Crystal record: TaRh3Co3Al (Amm2)

The starting structure is that of Co3Al (P6_3/mmc), with half of the Co replaced by Rh and half of the Al replaced by Ta in one ordered arrangement.

Method
Our DFT code relaxed the cell in r2SCAN, with our DFT code's soft PAW datasets, plane waves to 500 eV, Gaussian smearing of 0.1 eV. A copy was also relaxed with the hybrid HSE06 (our DFT code), PBEsol (our DFT code) and the machine-learned potential MACE-MPA-0.

Computing times, on virtual CPUs of a shared AMD EPYC server
Method | k-points | One run
r2SCAN (our DFT code) | 9×8×8 | 2.2 min on 1 CPU
r2SCAN (VASP) | 9×8×8 | not given
PBEsol (our DFT code) | 9×8×8 | 70 s on 1 CPU
TM (VASP) | 9×8×8 | not given
TPSS (VASP) | 9×8×8 | not given
HSE06 (our DFT code) | 7×7×7 | 2.2 min on 6 CPUs
MACE-MPA-0 | n/a | under 1 s on 1 CPU
One run is the wall time to compute the 8-atom cell from scratch, at fixed geometry with those k-points, plus any analysis of its bands, orbitals and charges, which differs between methods.

The properties listed below are for a state with no moment on Co. HSE06 tends to make a metal's bands too wide and its moments too large, so a GGA is often nearer to measurement. The density of states is a broadened average over interpolated bands, and can be 20% or more from the value at the Fermi level itself. The k-mesh alone can make changes of about 3% in the density of states, so its trend here is hardly resolved.

Properties
Property | r2SCAN | HSE06 | PBEsol | MACE-MPA-0
Formation energy (eV/atom) | −0.216 | −0.118 | −0.304 | −0.322
Volume per atom (Å³) | 12.82 | 12.68 | 12.69 | 13.38
Bulk modulus (GPa) | n/a | 238 | 255 | 213
Density of states at E_F (states/eV per atom) | 0.80 | 0.48 | 0.94 | n/a
Shear modulus (GPa) | n/a | n/a | 102 | 67
Debye temperature from elasticity (K) | n/a | n/a | 430 | 352

It has no band gap in r2SCAN, and the states at the Fermi level are mainly Co d and Rh d. It has none in HSE06 either.

Stability
At 0 K, PBEsol finds no imaginary vibration at the zone centre.

Structure
data_TaRh3Co3Al
_symmetry_space_group_name_H-M 'Amm2'
_symmetry_Int_Tables_number 38
_cell_length_a 4.202
_cell_length_b 5.321
_cell_length_c 9.178
_cell_angle_alpha 90
_cell_angle_beta 90
_cell_angle_gamma 90
loop_
_atom_site_label
_atom_site_fract_x
_atom_site_fract_y
_atom_site_fract_z
Al1 0 0 0.671
Co1 0.5 0 0.8348
Co2 0 0.2664 0.4154
Rh1 0.5 0.2517 0.0799
Rh2 0 0 0.166
Ta1 0.5 0 0.3377